Relaxed structures: La2OSe2

In La2OSe2, one Se atom in 12 was replaced by S, Sb or Te. All runs used one cell of 30 atoms, in which the atoms and the lattice relaxed.

La2OSe2 (Ibam), relaxed in PBEsol (VASP):
{"group": "Ibam", "cell": {"a": 6.464, "b": 12.102, "c": 6.01}, "sites": [["La", "8j", 0.2019, 0.3938, 0.5], ["O", "4b", 0, 0.5, 0.25], ["Se", "8j", 0.1711, 0.1464, 0.5]]}

S substituting for Se in La2OSe2 (Ibam), 1 in 12, relaxed in PBEsol (VASP):
30
Lattice="3.2264 -6.0291 -2.999 -3.2312 -6.0318 2.999 -6.4576 -0.0026 -11.9959" pbc="T T T"
O -3.219 -6.021 -13.484
La -4.526 -7.308 -11.977
Se -5.345 -4.249 -11.993
O -3.237 -6.025 -10.49
La -5.204 -10.699 -8.991
S -5.363 -7.765 -8.995
La -8.316 -7.299 -8.981
La -1.918 -7.309 -9.004
La -4.564 -4.776 -8.989
Se -7.57 -4.258 -8.992
Se -4.347 -1.774 -8.995
O -3.244 -6.045 -7.503
Se -4.339 -10.298 -5.999
Se -1.096 -7.8 -6.005
La -4.563 -7.319 -6.028
La -1.928 -4.761 -6
Se -5.383 -4.265 -5.998
Se -2.122 -1.773 -6.003
O -3.243 -6.04 -4.514
Se -2.126 -10.312 -3.002
Se 1.098 -7.792 -2.991
La -1.932 -7.325 -3.009
La -4.537 -4.76 -3.004
La 1.929 -4.765 -3.002
Se -1.103 -4.282 -3.004
La -1.287 -1.295 -2.989
O -3.225 -6.041 -1.501
Se -1.093 -7.804 0.007
La -1.923 -4.751 -0.005
O -3.21 -6.041 1.504

Sb substituting for Se in La2OSe2 (Ibam), 1 in 12, spin-polarized, relaxed in PBEsol (VASP):
30
Lattice="3.2625 -6.0926 -2.9812 -3.219 -6.066 2.9754 -6.6283 0.0177 -12.0735" pbc="T T T"
O -3.39 -6.107 -13.539
La -4.77 -7.336 -12.084
Se -5.585 -4.355 -12.04
O -3.34 -6.203 -10.548
La -8.717 -7.386 -9.15
Se -4.275 -1.79 -9.199
La -5.126 -11.033 -9.099
La -4.582 -4.794 -9.062
Se -7.742 -4.236 -9.071
La -1.978 -7.388 -9.026
Sb -5.592 -7.919 -8.928
O -3.21 -6.058 -7.54
Se -4.347 -10.41 -6.089
La -1.939 -4.747 -6.05
Se -5.364 -4.304 -6.08
Se -1.147 -7.851 -6.012
La -4.451 -7.369 -5.98
Se -2.188 -1.749 -6.032
O -3.212 -6.012 -4.504
Se -2.133 -10.317 -3.021
Se 1.095 -7.841 -3.005
La -1.924 -7.309 -3.003
La -4.575 -4.755 -3.042
Se -1.109 -4.237 -3
La -1.388 -1.24 -3.033
La 1.939 -4.744 -2.947
O -3.279 -6.043 -1.533
Se -1.166 -7.815 -0.024
La -1.971 -4.751 -0.012
O -3.305 -6.014 1.466

Te substituting for Se in La2OSe2 (Ibam), 1 in 12, relaxed in PBEsol (VASP):
30
Lattice="3.2545 -6.0837 -3.0153 -3.2423 -6.0764 3.0141 -6.5002 0.0055 -12.0625" pbc="T T T"
O -3.258 -6.087 -13.584
La -4.572 -7.365 -12.101
Se -5.425 -4.337 -12.069
O -3.228 -6.087 -10.567
La -5.086 -11.005 -9.063
La -8.561 -7.394 -9.08
La -4.509 -4.761 -9.067
Se -7.605 -4.303 -9.059
Te -5.414 -7.908 -9.035
La -1.93 -7.371 -9.037
Se -4.335 -1.789 -9.04
O -3.216 -6.065 -7.535
Se -4.331 -10.382 -6.032
Se -1.117 -7.849 -6.019
La -4.5 -7.362 -5.976
La -1.929 -4.773 -6.034
Se -5.331 -4.302 -6.034
Se -2.137 -1.765 -6.024
O -3.219 -6.06 -4.498
Se -2.131 -10.349 -3.011
Se 1.116 -7.86 -3.027
La -1.922 -7.343 -2.996
La -4.545 -4.768 -3.009
La 1.935 -4.759 -3.007
Se -1.111 -4.268 -3.01
La -1.344 -1.263 -3.034
O -3.255 -6.061 -1.506
Se -1.129 -7.84 -0.01
La -1.946 -4.783 0.01
O -3.286 -6.062 1.499
